Relaxed structures: Mg2AsBr

Hydrostatic pressure was applied to Mg2AsBr. The atoms and the lattice relaxed at each pressure.

Mg2AsBr (R3m), at 2 GPa, relaxed in PBE (VASP):
{"group": "R3m", "cell": {"a": 4.357, "c": 20.13}, "sites": [["As", "3a", 0, 0, 0.8647], ["Br", "3a", 0, 0, 0.3759], ["Mg", "3a", 0, 0, 0.5227], ["Mg", "3a", 0, 0, 0.9867]]}

Mg2AsBr (R3m), at 4 GPa, relaxed in PBE (VASP):
{"group": "R3m", "cell": {"a": 4.316, "c": 19.388}, "sites": [["As", "3a", 0, 0, 0.8622], ["Br", "3a", 0, 0, 0.3762], ["Mg", "3a", 0, 0, 0.5234], ["Mg", "3a", 0, 0, 0.9882]]}

Mg2AsBr (R3m), at 6 GPa, relaxed in PBE (VASP):
{"group": "R3m", "cell": {"a": 4.285, "c": 18.736}, "sites": [["As", "3a", 0, 0, 0.8597], ["Br", "3a", 0, 0, 0.3757], ["Mg", "3a", 0, 0, 0.525], ["Mg", "3a", 0, 0, 0.9896]]}

Mg2AsBr (R3m), at 8 GPa, relaxed in PBE (VASP):
{"group": "R3m", "cell": {"a": 4.264, "c": 18.112}, "sites": [["As", "3a", 0, 0, 0.143], ["Br", "3a", 0, 0, 0.6251], ["Mg", "3a", 0, 0, 0.0088], ["Mg", "3a", 0, 0, 0.4731]]}
